Relaxed structures: FeSnAs

Films of FeSnAs with (100) faces were cut to different thicknesses. Each has the bulk's composition, and bare surfaces. Indices refer to the conventional cell of the ordered crystal (Pmn21). The in-plane lattice was held at the bulk's, and all atoms relaxed.

FeSnAs (Pmn21), relaxed in PBEsol (VASP):
{"group": "Pmn2_1", "cell": {"a": 2.996, "b": 5.718, "c": 6.078}, "sites": [["As", "2a", 0, 0.5422, 0.65], ["Fe", "2a", 0, 0.71, 0.991], ["Sn", "2a", 0, 0.9434, 0.3591]]}

FeSnAs (Pmn21), relaxed in revPBE (SIESTA):
{"group": "Pmn2_1", "cell": {"a": 3.093, "b": 5.837, "c": 6.272}, "sites": [["As", "2a", 0, 0.545, 0.6495], ["Fe", "2a", 0, 0.7088, 0.9927], ["Sn", "2a", 0, 0.9444, 0.3578]]}

The (100) surface of FeSnAs (Pmn21), 4.5 Å film, relaxed in PBEsol (VASP) (doubtful):
9
Lattice="5.7184 0 0 0 6.0772 0 0 0 15.9983" pbc="T T F"
Sn 5.404 0.928 6.493
As 3.192 5.112 6.592
Fe 4.058 3.103 7.003
As 2.292 2.044 7.999
Sn 0.469 3.989 7.999
Fe 1.643 6.067 7.999
Fe 4.058 3.103 8.995
As 3.192 5.112 9.407
Sn 5.404 0.928 9.505

The (100) surface of FeSnAs (Pmn21), 4.5 Å film, relaxed in revPBE (SIESTA) (doubtful):
9
Lattice="5.8323 0 0 0 6.2766 0 0 0 15.9983" pbc="T T F"
Sn 5.508 0.959 6.446
As 3.256 5.269 6.509
Fe 4.128 3.217 6.989
As 2.326 2.106 7.999
Sn 0.483 4.13 7.999
Fe 1.709 6.259 7.999
Fe 4.128 3.217 9.01
As 3.256 5.269 9.489
Sn 5.508 0.959 9.552

The (100) surface of FeSnAs (Pmn21), 6.0 Å film, relaxed in PBEsol (VASP) (doubtful):
12
Lattice="5.7184 0 0 0 6.0772 0 0 0 17.4975" pbc="T T F"
Sn 5.459 0.994 6.647
Fe 4.04 3.12 6.628
As 3.057 5.061 6.658
Sn 0.316 3.948 7.797
As 2.588 2.059 7.889
Fe 1.662 0.012 8.076
Fe 4.056 3.05 9.421
As 3.13 5.098 9.609
Sn 5.402 0.909 9.7
As 2.662 2.022 10.84
Fe 1.679 0.081 10.869
Sn 0.259 4.032 10.851

The (100) surface of FeSnAs (Pmn21), 6.0 Å film, relaxed in revPBE (SIESTA) (doubtful):
12
Lattice="5.8323 0 0 0 6.2766 0 0 0 17.4975" pbc="T T F"
Sn 5.548 1.002 6.606
Fe 4.11 3.221 6.614
As 3.175 5.259 6.579
Sn 0.34 4.069 7.779
As 2.584 2.141 7.866
Fe 1.71 -0.001 8.059
Fe 4.122 3.138 9.439
As 3.248 5.279 9.631
Sn 5.492 0.93 9.718
Fe 1.723 0.083 10.883
As 2.657 2.121 10.918
Sn 0.284 4.14 10.891

The (100) surface of FeSnAs (Pmn21), 7.5 Å film, relaxed in PBEsol (VASP) (doubtful):
15
Lattice="5.7184 0 0 0 6.0772 0 0 0 18.9966" pbc="T T F"
Sn 0.022 1.264 6.417
Fe 4.059 3.089 6.634
As 2.811 4.845 6.574
As 2.813 1.901 7.947
Sn 0.125 4.111 7.906
Fe 1.618 0.027 8
Sn 5.419 0.869 9.498
Fe 4.014 3.02 9.498
As 3.102 5.141 9.498
Fe 1.618 0.027 10.996
As 2.813 1.901 11.05
Sn 0.125 4.111 11.091
Fe 4.059 3.089 12.363
As 2.811 4.845 12.423
Sn 0.022 1.264 12.579

The (100) surface of FeSnAs (Pmn21), 7.5 Å film, relaxed in revPBE (SIESTA) (doubtful):
15
Lattice="5.8323 0 0 0 6.2766 0 0 0 18.9966" pbc="T T F"
Sn 0.038 1.334 6.338
As 2.858 4.99 6.463
Fe 4.133 3.194 6.578
Fe 1.651 0.018 7.947
As 2.875 1.944 7.902
Sn 0.115 4.261 7.872
Sn 5.524 0.893 9.498
Fe 4.085 3.1 9.498
As 3.186 5.321 9.498
Fe 1.651 0.018 11.05
As 2.875 1.944 11.095
Sn 0.115 4.261 11.125
Fe 4.133 3.194 12.418
As 2.858 4.99 12.534
Sn 0.038 1.334 12.659
